CuGe2TiO5 (P3m1)

This crystal was derived from MgGe2SnO5 (P3m1; itself made from Ge2Sb2Te5 by substitution) by replacing Mg by Cu, then replacing Sn by Ti.

How was it computed?
The geometry is from rev-vdW-DF2 (VASP, 520 eV cutoff) under symmetry constraints. Single-point runs followed with r2SCAN+rVV10 (VASP) and PBE (GPAW).

Computing times, on virtual CPUs of a shared server
Method | k-points | One run
rev-vdW-DF2 (VASP) | 12×12×2 | 3 min on 4 CPUs
r2SCAN+rVV10 (VASP) | 12×12×2 | 11 min on 6 CPUs
One run is the wall time to compute the 9-atom cell from scratch, at fixed geometry with those k-points, plus any analysis of its bands, orbitals and charges, which differs between methods.

A machine-learned potential finds that this structure, once disturbed, distorts and gains at least 21 meV per atom. The density of states is a broadened average over interpolated bands, and can be 20% or more from the value at the Fermi level itself. The orbitals' densities at the program's own Fermi level add up to more than the rev-vdW-DF2 density of states. Two such values in three are over 10% too low, and some by half.

Where are the atoms?
The crystal is trigonal (P3m1). Its primitive cell in extended XYZ format, in Å:
9
Lattice="2.6472 1.5284 0 -2.6472 1.5284 0 0 0 15.4103" pbc="T T T"
O 0 0 0.532
O 0.882 1.528 11.952
O -0.882 1.528 4.479
O -0.882 1.528 9.047
O 0.882 1.528 6.357
Cu 0 0 9.353
Ge -0.882 1.528 12.946
Ge 0.882 1.528 1.525
Ti 0 0 5.449

What does the calculation predict?
Formation energy (eV/atom): rev-vdW-DF2 gives −1.565
Volume per atom (Å³): rev-vdW-DF2 gives 13.86
Density of states at E_F (states/eV per atom): rev-vdW-DF2 gives 0.30, r2SCAN+rVV10 gives 0.21, PBE gives 0.21

It has no band gap in rev-vdW-DF2, and the states at the Fermi level are mainly Cu d, Ti d and O p. Local-orbital LDA in the program CP2K disagrees on the volume per atom, giving 12.71 Å³.